Crystal record: HNiS2 (Cmcm)

HNiS2 was built from HFeO2 (Cmcm) by replacing O by S, then replacing Fe by Ni.

VASP relaxed the cell in PBEsol, with PBE PAW potentials (H, S, Ni), a 520 eV cutoff, Gaussian smearing of 0.1 eV. A copy was also relaxed with the machine-learned potential PET-OMat-S and r2SCAN (VASP).

Computing times, on virtual CPUs of a shared server
Method | k-points | One run
PBEsol (VASP) | 11×8×11 | 2.5 min on 2 CPUs
r2SCAN (VASP) | 11×8×11 | 2.7 min on 8 CPUs
PET-OMat-S | n/a | under 1 s on 1 CPU
One run is the wall time to compute the 8-atom cell from scratch, at fixed geometry with those k-points, plus any analysis of its bands, orbitals and charges, which differs between methods.

A machine-learned potential finds that this structure, once disturbed, distorts and gains at least 57 meV per atom. The density of states is a broadened average over interpolated bands, and can be 20% or more from the value at the Fermi level itself. The properties listed below are for a state with no moment on Ni. The formation energy's elemental references include the S8 molecule.

data_HNiS2
_symmetry_space_group_name_H-M 'Cmcm'
_symmetry_Int_Tables_number 63
_cell_length_a 3.325
_cell_length_b 13.974
_cell_length_c 4.764
_cell_angle_alpha 90
_cell_angle_beta 90
_cell_angle_gamma 90
loop_
_atom_site_label
_atom_site_fract_x
_atom_site_fract_y
_atom_site_fract_z
H1 0 0 0
S1 0 0.7101 0.25
S2 0 0.0797 0.75
Ni1 0 0.3164 0.25

Formation energy (eV/atom): PBEsol gives −0.256, PET-OMat-S gives −0.191
Volume per atom (Å³): PBEsol gives 13.83, PET-OMat-S gives 14.33, r2SCAN gives 13.99
Bulk modulus (GPa): PET-OMat-S gives 75
Density of states at E_F (states/eV per atom): PBEsol gives 0.32, r2SCAN gives 0.23

It has no band gap in PBEsol, and the states at the Fermi level are mainly Ni d and S p. Local-orbital LDA in the program CP2K disagrees on the formation energy, giving −0.405 eV/atom.

At 0 K, PET-OMat-S finds it unstable, with imaginary vibration at the zone centre (down to 930i cm⁻¹).